Relaxed structures: HfB2

In HfB2, every B atom was replaced by C or Ga. Each began in the structure of HfB2, and the atoms and the lattice relaxed within its symmetry.

HfB2 (P6/mmm), relaxed in rSCAN (GPAW):
{"group": "P6/mmm", "cell": {"a": 3.135, "c": 3.483}, "sites": [["B", "2d", "1/3", "2/3", 0.5], ["Hf", "1a", 0, 0, 0]]}

HfC2 (P6/mmm), unstable to distortion according to a learned potential, relaxed in PBE (VASP):
{"group": "P6/mmm", "cell": {"a": 3.226, "c": 3.212}, "sites": [["C", "2d", "1/3", "2/3", 0.5], ["Hf", "1a", 0, 0, 0]]}

HfC2 (P6/mmm), unstable to distortion according to a learned potential, relaxed in LDA (Quantum ESPRESSO):
{"group": "P6/mmm", "cell": {"a": 3.127, "c": 3.201}, "sites": [["C", "2d", "1/3", "2/3", 0.5], ["Hf", "1a", 0, 0, 0]]}

HfC2 (P6/mmm), unstable to distortion according to a learned potential, relaxed in rSCAN (GPAW):
{"group": "P6/mmm", "cell": {"a": 3.226, "c": 3.199}, "sites": [["C", "2d", "1/3", "2/3", 0.5], ["Hf", "1a", 0, 0, 0]]}

HfGa2 (P6/mmm), unstable to distortion according to a learned potential, relaxed in PBE (VASP) (doubtful):
{"group": "P6/mmm", "cell": {"a": 4.276, "c": 3.311}, "sites": [["Ga", "2d", "1/3", "2/3", 0.5], ["Hf", "1a", 0, 0, 0]]}

HfGa2 (P6/mmm), unstable to distortion according to a learned potential, relaxed in LDA (Quantum ESPRESSO) (doubtful: it relaxed to a cell whose proportions differ from the given one's by over 8%):
{"group": "P6/mmm", "cell": {"a": 4.026, "c": 3.501}, "sites": [["Ga", "2d", "1/3", "2/3", 0.5], ["Hf", "1a", 0, 0, 0]]}

HfC2 (P6/mmm), held on the lattice of HfB2, relaxed in PBE (VASP):
{"group": "P6/mmm", "cell": {"a": 3.143, "c": 3.487}, "sites": [["C", "2d", "1/3", "2/3", 0.5], ["Hf", "1a", 0, 0, 0]]}

HfC2 (P6/mmm), held on the lattice of HfB2, relaxed in LDA (Quantum ESPRESSO):
{"group": "P6/mmm", "cell": {"a": 3.106, "c": 3.432}, "sites": [["C", "2d", "1/3", "2/3", 0.5], ["Hf", "1a", 0, 0, 0]]}

HfC2 (P6/mmm), held on the lattice of HfB2, relaxed in rSCAN (GPAW):
{"group": "P6/mmm", "cell": {"a": 3.135, "c": 3.483}, "sites": [["C", "2d", "1/3", "2/3", 0.5], ["Hf", "1a", 0, 0, 0]]}
